Relaxed structures: V6AlSb

One point defect at a time was put into V6AlSb: Al vacancy; V-on-Sb antisite. The perfect cell has 32 atoms. Its lattice was held, and the atoms relaxed.

A neutral Al vacancy in V6AlSb (Pm-3), 32-atom cell, spin-polarized, relaxed in PBE (Quantum ESPRESSO):
{"group": "Im-3", "cell": {"a": 9.752}, "sites": [["Al", "6b", 0, 0, 0.5], ["Sb", "8c", 0.25, 0.25, 0.25], ["V", "24g", 0, 0.1153, 0.2496], ["V", "24g", 0, 0.3795, 0.2494]]}

A neutral V-on-Sb antisite in V6AlSb (Pm-3), 32-atom cell, relaxed in PBE (Quantum ESPRESSO):
{"group": "Im-3", "cell": {"a": 9.752}, "sites": [["Al", "8c", 0.25, 0.25, 0.25], ["Sb", "6b", 0, 0, 0.5], ["V", "2a", 0, 0, 0], ["V", "24g", 0, 0.2413, 0.1263], ["V", "24g", 0, 0.2488, 0.3715]]}
